Relaxed structures: Ni3Fe

Hydrostatic pressure was applied to Ni3Fe. The atoms and the lattice relaxed at each pressure.

Ni3Fe (R-3m), at 3 GPa, spin-polarized, relaxed in PBEsol (VASP):
{"group": "R-3m", "cell": {"a": 2.446, "c": 24.084}, "sites": [["Fe", "3a", 0, 0, 0], ["Ni", "3b", 0, 0, 0.5], ["Ni", "6c", 0, 0, 0.2501]]}

Ni3Fe (R-3m), at 6 GPa, spin-polarized, relaxed in PBEsol (VASP):
{"group": "R-3m", "cell": {"a": 2.436, "c": 23.988}, "sites": [["Fe", "3a", 0, 0, 0], ["Ni", "3b", 0, 0, 0.5], ["Ni", "6c", 0, 0, 0.2501]]}

Ni3Fe (R-3m), at 9 GPa, spin-polarized, relaxed in PBEsol (VASP):
{"group": "R-3m", "cell": {"a": 2.426, "c": 23.896}, "sites": [["Fe", "3a", 0, 0, 0], ["Ni", "3b", 0, 0, 0.5], ["Ni", "6c", 0, 0, 0.2501]]}

Ni3Fe (R-3m), at 12 GPa, spin-polarized, relaxed in PBEsol (VASP):
{"group": "R-3m", "cell": {"a": 2.416, "c": 23.809}, "sites": [["Fe", "3a", 0, 0, 0], ["Ni", "3b", 0, 0, 0.5], ["Ni", "6c", 0, 0, 0.25]]}
